Relaxed structures: InSe

In InSe, one In atom in 16 was replaced by Ti or W. All runs used one cell of 32 atoms, in which the atoms and the lattice relaxed.

Ti substituting for In in InSe (P63/mmc), 1 in 16, spin-polarized, relaxed in r2SCAN+D3(BJ) (VASP):
{"group": "P3m1", "cell": {"a": 8.03, "c": 16.952}, "sites": [["In", "1a", 0, 0, 0.3117], ["In", "1c", "2/3", "1/3", 0.6681], ["In", "1c", "2/3", "1/3", 0.8325], ["In", "3d", 0.0032, 0.5016, 0.3376], ["In", "3d", 0.1668, 0.3337, 0.6685], ["In", "3d", 0.1673, 0.3347, 0.8327], ["In", "3d", 0.5028, 0.0057, 0.1734], ["Se", "1a", 0, 0, 0.5943], ["Se", "1a", 0, 0, 0.907], ["Se", "1c", "2/3", "1/3", 0.0942], ["Se", "1c", "2/3", "1/3", 0.4095], ["Se", "3d", 0.0003, 0.5001, 0.5935], ["Se", "3d", 0.1599, 0.3198, 0.4047], ["Se", "3d", 0.1674, 0.3348, 0.0951], ["Se", "3d", 0.5002, 0.0005, 0.9079], ["Ti", "1a", 0, 0, 0.142]]}

Ti substituting for In in InSe (P63/mmc), 1 in 16, spin-polarized, relaxed in rev-vdW-DF2 (VASP):
{"group": "P3m1", "cell": {"a": 8.112, "c": 16.847}, "sites": [["In", "1a", 0, 0, 0.307], ["In", "1c", "2/3", "1/3", 0.6668], ["In", "1c", "2/3", "1/3", 0.8336], ["In", "3d", 0.0027, 0.5014, 0.3403], ["In", "3d", 0.1668, 0.3336, 0.6677], ["In", "3d", 0.1673, 0.3347, 0.8342], ["In", "3d", 0.5049, 0.0098, 0.1736], ["Se", "1a", 0, 0, 0.5918], ["Se", "1a", 0, 0, 0.9104], ["Se", "1c", "2/3", "1/3", 0.0902], ["Se", "1c", "2/3", "1/3", 0.4138], ["Se", "3d", 0.0005, 0.5003, 0.5909], ["Se", "3d", 0.1573, 0.3146, 0.4057], ["Se", "3d", 0.1665, 0.3329, 0.0935], ["Se", "3d", 0.5004, 0.0009, 0.911], ["Ti", "1a", 0, 0, 0.1355]]}

W substituting for In in InSe (P63/mmc), 1 in 16, spin-polarized, relaxed in r2SCAN+D3(BJ) (VASP):
{"group": "P3m1", "cell": {"a": 8.029, "c": 16.92}, "sites": [["In", "1a", 0, 0, 0.3085], ["In", "1c", "2/3", "1/3", 0.6678], ["In", "1c", "2/3", "1/3", 0.8328], ["In", "3d", 0.002, 0.501, 0.3385], ["In", "3d", 0.1671, 0.3342, 0.6679], ["In", "3d", 0.1675, 0.3349, 0.8324], ["In", "3d", 0.5026, 0.0052, 0.1746], ["Se", "1a", 0, 0, 0.594], ["Se", "1a", 0, 0, 0.9064], ["Se", "1c", "2/3", "1/3", 0.0952], ["Se", "1c", "2/3", "1/3", 0.4113], ["Se", "3d", 0.1582, 0.3164, 0.4036], ["Se", "3d", 0.1628, 0.3257, 0.095], ["Se", "3d", 0.5, 0, 0.5928], ["Se", "3d", 0.5, 0.0001, 0.9082], ["W", "1a", 0, 0, 0.1449]]}

W substituting for In in InSe (P63/mmc), 1 in 16, spin-polarized, relaxed in rev-vdW-DF2 (VASP):
{"group": "P3m1", "cell": {"a": 8.1, "c": 16.875}, "sites": [["In", "1a", 0, 0, 0.3066], ["In", "1c", "2/3", "1/3", 0.6667], ["In", "1c", "2/3", "1/3", 0.8336], ["In", "3d", 0.0019, 0.501, 0.3412], ["In", "3d", 0.1673, 0.3345, 0.667], ["In", "3d", 0.1679, 0.3358, 0.8331], ["In", "3d", 0.5032, 0.0064, 0.1749], ["Se", "1a", 0, 0, 0.5919], ["Se", "1a", 0, 0, 0.9078], ["Se", "1c", "2/3", "1/3", 0.0932], ["Se", "1c", "2/3", "1/3", 0.4155], ["Se", "3d", 0.156, 0.312, 0.4057], ["Se", "3d", 0.1601, 0.3202, 0.0915], ["Se", "3d", 0.5001, 0.0001, 0.5902], ["Se", "3d", 0.5002, 0.0004, 0.9109], ["W", "1a", 0, 0, 0.1415]]}
